Orthorhombic Cu3NiO4 from first principles

This crystal was modelled from CuO (C2/c) by replacing 25% of the Cu by Ni in an ordered pattern.

How was it computed?
We optimised the atoms and lattice with plane-wave r2SCAN in our DFT code, keeping the symmetry. We then ran PBEsol+SOC (VASP) on the result. For comparison we relaxed it with PBEsol (our DFT code) and the machine-learned potential MACE-MPA-0.

Computing times, on virtual CPUs of a shared Intel Xeon server
Method | k-points | One run
r2SCAN (our DFT code) | 9×9×9 | 2.4 min on 1 CPU
PBEsol (our DFT code) | 9×9×9 | 1.7 min on 1 CPU
PBEsol+SOC (VASP) | 9×9×9 | not given
r2SCAN-L (VASP) | 9×9×9 | not given
r2SCAN+rVV10 (our DFT code) | 9×9×9 | 2.5 min on 1 CPU
HSE06 (our DFT code) | 7×7×7 | 2.3 min on 8 CPUs
MACE-MPA-0 | n/a | under 1 s on 1 CPU
PBEsol+DMFT (w2dynamics) | 10×10×10 | not given
One run is the wall time to compute the 8-atom cell from scratch, at fixed geometry with those k-points, plus any analysis of its bands, orbitals and charges, which differs between methods. DMFT's k-points and times are for primitive cells, which can have fewer atoms, and one run covers its bands and all the iterations of its loop.

r2SCAN tends to overstate a metal's moments. r2SCAN often misses the gap of magnetic compounds like this one. The density of states is a broadened average over interpolated bands, and can be 20% or more from the value at the Fermi level itself. The spins were started parallel, and another order may lie lower.

Where are the atoms?
data_Cu3NiO4
_symmetry_space_group_name_H-M 'Fmmm'
_symmetry_Int_Tables_number 69
_cell_length_a 5.674
_cell_length_b 5.798
_cell_length_c 10.188
_cell_angle_alpha 90
_cell_angle_beta 90
_cell_angle_gamma 90
loop_
_atom_site_label
_atom_site_fract_x
_atom_site_fract_y
_atom_site_fract_z
O1 0.2605 0 0.1236
Ni1 0 0 0.5
Cu1 0 0 0
Cu2 0.25 0.25 0.25

What does the calculation predict?
Formation energy (eV/atom): r2SCAN gives −0.837
Spin moment per atom (μB): r2SCAN gives 0.35, PBEsol gives 0.08, PBEsol+SOC gives 0.08
Volume per atom (Å³): r2SCAN gives 10.47, MACE-MPA-0 gives 11.04
Bulk modulus (GPa): MACE-MPA-0 gives 130
Density of states within 0.4 eV of E_F (states/eV per atom): r2SCAN gives 0.23, PBEsol gives 0.57, PBEsol+SOC gives 0.58

It has no band gap in r2SCAN, and the states at the Fermi level are mainly Cu d, O p and Ni d. Dynamical mean-field theory (PBEsol+DMFT in w2dynamics; U = 9.4 eV and J = 0.98 eV on Cu d; U = 8.9 eV and J = 0.93 eV on Ni d; a static U of 8 eV on O p) describes the paramagnet at 600 K. Such results depend on U and J, and a gap is typically 0.6 eV off. The paramagnet is an insulator, whose states are 52% Ni and Cu d just below the gap and 79% just above. It has a gap of about 2.1 eV and unscreened d moments of up to 1.8 μB.

What is known of its stability?
At 0 K, MACE-MPA-0 finds no imaginary vibration in a supercell of 64 atoms. Its r2SCAN energy of mixing from CuO and NiO in the P42/mmc structure is −36 meV/atom.